InAl4P5 (I-4)

InAl4P5 was built from InAl4N5 (I-4; itself made from AlN by substitution) by replacing N by P.

Method
The geometry is from r2SCAN (VASP, 520 eV cutoff) under symmetry constraints. Single-point runs followed with the hybrid HSE06 (VASP). Values from PBEsol (VASP) follow a separate relaxation.

Computing times, on virtual CPUs of a shared Intel Xeon server
Method | k-points | One run
r2SCAN (VASP) | 7×7×7 | not given
PBEsol (VASP) | 7×7×7 | not given
TPSS (VASP) | 7×7×7 | not given
TASK (GPAW) | 7×7×7 | 6.1 min on 6 CPUs
r2SCAN0 (VASP) | 4×4×4 | not given
HSE06 (VASP) | 4×4×4 | not given
One run is the wall time to compute the 10-atom cell from scratch, at fixed geometry with those k-points, plus any analysis of its bands, orbitals and charges, which differs between methods.

The formation energy's elemental references include orthorhombic P. The thermal expansion is from quasi-harmonic theory to first order, for the perfect crystal. Against 74 measured crystals, r2SCAN's mean coefficient was typically 10% off, and one time in ten 30% or more. PBEsol's was no worse, at 9% and 21%. The phonons were computed in supercells, with k-meshes of their own.

Structure
data_InAl4P5
_symmetry_space_group_name_H-M 'I-4'
_symmetry_Int_Tables_number 82
_cell_length_a 8.774
_cell_length_b 8.774
_cell_length_c 5.556
_cell_angle_alpha 90
_cell_angle_beta 90
_cell_angle_gamma 90
loop_
_atom_site_label
_atom_site_fract_x
_atom_site_fract_y
_atom_site_fract_z
P1 0.21 0.1064 0.2669
P2 0 0.5 0.25
Al1 0.4006 0.1966 0.0008
In1 0 0 0

Properties
Method | Band gap (eV) | Formation energy (eV/atom) | Volume per atom (Å³) | Mean linear thermal expansion coefficient at 300 K (10⁻⁶/K)
r2SCAN | 2.00 | −0.671 | 21.39 | 3.54
HSE06 | 2.37 | n/a | n/a | n/a
PBEsol | 1.54 | −0.500 | 21.32 | 3.06

In r2SCAN the gap is indirect; the valence edge is mainly P p; the conduction edge is mainly P s, Al p and In p. r2SCAN0 typically makes a semiconductor's gap 0.7 eV too wide. The hybrid r2SCAN0 in the program VASP disagrees on the band gap, giving 3.20 eV.

Stability
At 0 K, r2SCAN finds no imaginary vibration at the zone centre.